Ca4Si5Ge3 (R3m)

This crystal was modelled from CaSi2 (R-3m) by replacing 37.5% of the Si by Ge in an ordered pattern.

r2SCAN: meta-GGA DFT (VASP), gave the structure
PBEsol: plane-wave DFT (GPAW), relaxed for itself
PET-OMat-S: machine-learned potential, relaxed for itself
AM05: plane-wave DFT (VASP), at the r2SCAN geometry

Computing times, on virtual CPUs of a shared Intel Xeon server
Method | k-points | One run
r2SCAN (VASP) | 5×5×5 | not given
PBEsol (GPAW) | 5×5×5 | 3.2 min on 2 CPUs
AM05 (VASP) | 5×5×5 | not given
PET-OMat-S | n/a | under 1 s on 1 CPU
One run is the wall time to compute the 12-atom cell from scratch, at fixed geometry with those k-points, plus any analysis of its bands, orbitals and charges, which differs between methods.

The density of states is a broadened average over interpolated bands, and can be 20% or more from the value at the Fermi level itself.

The crystal is trigonal (R3m). Its primitive cell in fractional coordinates:
a, b, c = 6.921, 6.921, 6.921 Å; α, β, γ = 68.29°, 68.29°, 68.29°
Si 0.1944 0.2003 0.2003
Si 0.1995 0.6995 0.6995
Si 0.7003 0.2003 0.6944
Si 0.7003 0.6944 0.2003
Si 0.8035 0.3035 0.3035
Ge 0.8014 0.8005 0.8005
Ge 0.3005 0.3014 0.8005
Ge 0.3005 0.8005 0.3014
Ca 0.9981 0.0005 0.0005
Ca 0.0003 0.5003 0.5003
Ca 0.5005 0.0005 0.4981
Ca 0.5005 0.4981 0.0005

Property | r2SCAN | PBEsol | PET-OMat-S | AM05
Formation energy (eV/atom) | −0.466 | −0.437 | −0.406 | n/a
Volume per atom (Å³) | 22.96 | 22.56 | 23.28 | n/a
Bulk modulus (GPa) | n/a | n/a | 54 | n/a
Density of states within 0.4 eV of E_F (states/eV per atom) | 0.23 | 0.27 | n/a | 0.27

It has no band gap in r2SCAN.

At 0 K, PET-OMat-S finds no imaginary vibration at the zone centre. Its r2SCAN energy of mixing from CaSi2 and CaGe2 in the R-3m structure is +9 meV/atom.